ZrTaCo2Ni2 (Imm2)

This crystal was derived from ZrTaCo4 (F-43m) by replacing 50% of the Co by Ni in an ordered pattern.

How was it computed?
We optimised the atoms and lattice with plane-wave PBEsol in VASP, keeping the symmetry. We then ran the hybrid HSE06 (VASP) on the result. For comparison we relaxed it with the machine-learned potential PET-OMat-S and r2SCAN (VASP).

Computing times, on virtual CPUs of a shared Intel Xeon server
Method | k-points | One run
PBEsol (VASP) | 10×10×10 | 1.7 min on 2 CPUs
r2SCAN (VASP) | 10×10×10 | 2.5 min on 8 CPUs
HSE06 (VASP) | 8×8×8 | 36 min on 16 CPUs
PET-OMat-S | n/a | under 1 s on 1 CPU
One run is the wall time to compute the 6-atom cell from scratch, at fixed geometry with those k-points, plus any analysis of its bands, orbitals and charges, which differs between methods. HSE06 (VASP) takes its exact exchange from every second k-point along each axis.

The properties listed below are for a state with no moment on Co or Ni. HSE06 tends to make a metal's bands too wide and its moments too large, so a GGA is often nearer to measurement. The density of states is a broadened average over interpolated bands, and can be 20% or more from the value at the Fermi level itself. A review of the runs doubts the density of states, as the average over energy may be far from the value at the Fermi level itself, and can even change the other way.

Where are the atoms?
data_ZrTaCo2Ni2
_symmetry_space_group_name_H-M 'Imm2'
_symmetry_Int_Tables_number 44
_cell_length_a 4.735
_cell_length_b 4.802
_cell_length_c 6.755
_cell_angle_alpha 90
_cell_angle_beta 90
_cell_angle_gamma 90
loop_
_atom_site_label
_atom_site_fract_x
_atom_site_fract_y
_atom_site_fract_z
Ni1 0.2495 0 0.3744
Co1 0 0.2493 0.6235
Zr1 0 0 0.0001
Ta1 0 0.5 0.2541

What does the calculation predict?
Formation energy (eV/atom): PBEsol gives −0.304, PET-OMat-S gives −0.280, r2SCAN gives −0.181
Volume per atom (Å³): PBEsol gives 12.80, PET-OMat-S gives 13.27, r2SCAN gives 13.00
Bulk modulus (GPa): PET-OMat-S gives 190
Density of states within 0.4 eV of E_F (states/eV per atom): PBEsol gives 1.20, HSE06 gives 0.56, r2SCAN gives 1.09

It has no band gap in PBEsol, and the states at the Fermi level are mainly Co d and Ni d. It has none in HSE06 either.

What is known of its stability?
At 0 K, PET-OMat-S finds a vibration that is very soft or unstable. Its PBEsol energy of mixing from ZrTaCo4 and ZrTaNi4 in the F-43m structure is −4 meV/atom.